Relaxed structures: Cs2AgSbI6

Biaxial strain was applied to Cs2AgSbI6 in the (100) plane. Positive strain is tensile. Indices refer to the conventional cell of the ordered crystal (P4/mmm). The atoms and the rest of the lattice relaxed, so that the only stress is the imposed one.

Cs2AgSbI6 (P4/mmm), unstable to distortion according to a learned potential, relaxed in PBEsol (ABINIT):
{"group": "P4/mmm", "cell": {"a": 5.9, "c": 12.071}, "sites": [["Ag", "1a", 0, 0, 0], ["Cs", "2h", 0.5, 0.5, 0.2143], ["I", "2e", 0, 0.5, 0.5], ["I", "2f", 0, 0.5, 0], ["I", "2g", 0, 0, 0.2532], ["Sb", "1b", 0, 0, 0.5]]}

Cs2AgSbI6 (P4/mmm), unstable to distortion according to a learned potential, relaxed in LAK (VASP):
{"group": "P4/mmm", "cell": {"a": 6.056, "c": 12.595}, "sites": [["Ag", "1a", 0, 0, 0], ["Cs", "2h", 0.5, 0.5, 0.2107], ["I", "2e", 0, 0.5, 0.5], ["I", "2f", 0, 0.5, 0], ["I", "2g", 0, 0, 0.2596], ["Sb", "1b", 0, 0, 0.5]]}

Cs2AgSbI6 (P4/mmm), unstable to distortion according to a learned potential, relaxed in WC (SIESTA):
{"group": "P4/mmm", "cell": {"a": 5.943, "c": 12.126}, "sites": [["Ag", "1a", 0, 0, 0], ["Cs", "2h", 0.5, 0.5, 0.2119], ["I", "2e", 0, 0.5, 0.5], ["I", "2f", 0, 0.5, 0], ["I", "2g", 0, 0, 0.2527], ["Sb", "1b", 0, 0, 0.5]]}

Cs2AgSbI6 (P4/mmm), +1.2% biaxial strain in the (100) plane, relaxed in PBEsol (ABINIT):
{"group": "Pmmm", "cell": {"a": 5.86, "b": 5.971, "c": 12.22}, "sites": [["Ag", "1a", 0, 0, 0], ["Cs", "2t", 0.5, 0.5, 0.2117], ["I", "1b", 0.5, 0, 0], ["I", "1d", 0.5, 0, 0.5], ["I", "1e", 0, 0.5, 0], ["I", "1g", 0, 0.5, 0.5], ["I", "2q", 0, 0, 0.255], ["Sb", "1c", 0, 0, 0.5]]}

Cs2AgSbI6 (P4/mmm), +1.2% biaxial strain in the (100) plane, relaxed in WC (SIESTA):
{"group": "Pmmm", "cell": {"a": 5.906, "b": 6.014, "c": 12.272}, "sites": [["Ag", "1a", 0, 0, 0], ["Cs", "2t", 0.5, 0.5, 0.2099], ["I", "1b", 0.5, 0, 0], ["I", "1d", 0.5, 0, 0.5], ["I", "1e", 0, 0.5, 0], ["I", "1g", 0, 0.5, 0.5], ["I", "2q", 0, 0, 0.2543], ["Sb", "1c", 0, 0, 0.5]]}

Cs2AgSbI6 (P4/mmm), +2.4% biaxial strain in the (100) plane, relaxed in PBEsol (ABINIT):
{"group": "Pmmm", "cell": {"a": 5.827, "b": 6.042, "c": 12.365}, "sites": [["Ag", "1a", 0, 0, 0], ["Cs", "2t", 0.5, 0.5, 0.2096], ["I", "1b", 0.5, 0, 0], ["I", "1d", 0.5, 0, 0.5], ["I", "1e", 0, 0.5, 0], ["I", "1g", 0, 0.5, 0.5], ["I", "2q", 0, 0, 0.2568], ["Sb", "1c", 0, 0, 0.5]]}

Cs2AgSbI6 (P4/mmm), +2.4% biaxial strain in the (100) plane, relaxed in WC (SIESTA):
{"group": "Pmmm", "cell": {"a": 5.87, "b": 6.086, "c": 12.418}, "sites": [["Ag", "1a", 0, 0, 0], ["Cs", "2t", 0.5, 0.5, 0.2084], ["I", "1b", 0.5, 0, 0], ["I", "1d", 0.5, 0, 0.5], ["I", "1e", 0, 0.5, 0], ["I", "1g", 0, 0.5, 0.5], ["I", "2q", 0, 0, 0.2559], ["Sb", "1c", 0, 0, 0.5]]}

Cs2AgSbI6 (P4/mmm), +3.6% biaxial strain in the (100) plane, relaxed in PBEsol (ABINIT):
{"group": "Pmmm", "cell": {"a": 5.799, "b": 6.113, "c": 12.509}, "sites": [["Ag", "1a", 0, 0, 0], ["Cs", "2t", 0.5, 0.5, 0.2076], ["I", "1b", 0.5, 0, 0], ["I", "1d", 0.5, 0, 0.5], ["I", "1e", 0, 0.5, 0], ["I", "1g", 0, 0.5, 0.5], ["I", "2q", 0, 0, 0.2588], ["Sb", "1c", 0, 0, 0.5]]}

Cs2AgSbI6 (P4/mmm), +3.6% biaxial strain in the (100) plane, relaxed in LAK (VASP):
{"group": "Pmmm", "cell": {"a": 5.945, "b": 6.274, "c": 13.055}, "sites": [["Ag", "1a", 0, 0, 0], ["Cs", "2t", 0.5, 0.5, 0.2041], ["I", "1b", 0.5, 0, 0], ["I", "1d", 0.5, 0, 0.5], ["I", "1e", 0, 0.5, 0], ["I", "1g", 0, 0.5, 0.5], ["I", "2q", 0, 0, 0.2654], ["Sb", "1c", 0, 0, 0.5]]}

Cs2AgSbI6 (P4/mmm), +3.6% biaxial strain in the (100) plane, relaxed in WC (SIESTA):
{"group": "Pmmm", "cell": {"a": 5.85, "b": 6.157, "c": 12.563}, "sites": [["Ag", "1a", 0, 0, 0], ["Cs", "2t", 0.5, 0.5, 0.2063], ["I", "1b", 0.5, 0, 0], ["I", "1d", 0.5, 0, 0.5], ["I", "1e", 0, 0.5, 0], ["I", "1g", 0, 0.5, 0.5], ["I", "2q", 0, 0, 0.2579], ["Sb", "1c", 0, 0, 0.5]]}

Cs2AgSbI6 (P4/mmm), +3.6% biaxial strain in the (100) plane, other dimensions held, relaxed in PBEsol (ABINIT):
{"group": "Pmmm", "cell": {"a": 5.9, "b": 6.113, "c": 12.509}, "sites": [["Ag", "1a", 0, 0, 0], ["Cs", "2t", 0.5, 0.5, 0.2055], ["I", "1b", 0.5, 0, 0], ["I", "1d", 0.5, 0, 0.5], ["I", "1e", 0, 0.5, 0], ["I", "1g", 0, 0.5, 0.5], ["I", "2q", 0, 0, 0.259], ["Sb", "1c", 0, 0, 0.5]]}

Cs2AgSbI6 (P4/mmm), +3.6% biaxial strain in the (100) plane, other dimensions held, relaxed in WC (SIESTA):
{"group": "Pmmm", "cell": {"a": 5.943, "b": 6.157, "c": 12.563}, "sites": [["Ag", "1a", 0, 0, 0], ["Cs", "2t", 0.5, 0.5, 0.204], ["I", "1b", 0.5, 0, 0], ["I", "1d", 0.5, 0, 0.5], ["I", "1e", 0, 0.5, 0], ["I", "1g", 0, 0.5, 0.5], ["I", "2q", 0, 0, 0.2581], ["Sb", "1c", 0, 0, 0.5]]}
